Tetragonal Pd5Ag4 from first principles

The starting structure is a calculated one from the Alexandria database (agm005536808).

How was it computed?
We optimised the atoms and lattice with plane-wave r2SCAN in our DFT code, keeping the symmetry. We then ran the hybrid HSE06 (our DFT code) on the result. For comparison we relaxed it with PBEsol (our DFT code).

Computing times, on virtual CPUs of a shared AMD EPYC server
Method | k-points | One run
r2SCAN (our DFT code) | 8×8×8 | 85 s on 1 CPU
r2SCAN (VASP) | 8×8×8 | not given
PBEsol (our DFT code) | 8×8×8 | 46 s on 1 CPU
r2SCAN (our DFT code, second run) | 8×8×8 | 37 s on 1 CPU
HSE06 (our DFT code) | 8×8×8 | 46 s on 16 CPUs
HSEsol (our DFT code) | 8×8×8 | 65 s on 16 CPUs
One run is the wall time to compute the 9-atom cell from scratch, at fixed geometry with those k-points, plus any analysis of its bands, orbitals and charges, which differs between methods.

HSE06 tends to make a metal's bands too wide and its moments too large, so a GGA is often nearer to measurement. The density of states is a broadened average over interpolated bands, and can be 20% or more from the value at the Fermi level itself.

What does the calculation predict?
Formation energy (eV/atom): r2SCAN gives −0.065, PBEsol gives −0.037
Volume per atom (Å³): r2SCAN gives 15.86, PBEsol gives 15.39
Bulk modulus (GPa): PBEsol gives 162
Density of states at E_F (states/eV per atom): r2SCAN gives 0.48, HSE06 gives 0.36, PBEsol gives 0.54
Shear modulus (GPa): PBEsol gives 53
Debye temperature from elasticity (K): PBEsol gives 289

It has no band gap in r2SCAN, and the states at the Fermi level are mainly Pd d. It has none in HSE06 or HSEsol either.

What is known of its stability?
At 0 K, PBEsol finds no imaginary vibration at the zone centre.

Where are the atoms?
The crystal is tetragonal (I4/mmm). Its primitive cell in POSCAR format:
Pd5Ag4
1.0
-4.2479 4.2479 1.9769
4.2479 -4.2479 1.9769
4.2479 4.2479 -1.9769
Pd Ag
5 4
Direct
0 0 0
0.3342 0.3342 0.6684
0.6658 0.6658 0.3316
0.3342 0.6658 0
0.6658 0.3342 0
0 0.3297 0.3297
0 0.6703 0.6703
0.3297 0 0.3297
0.6703 0 0.6703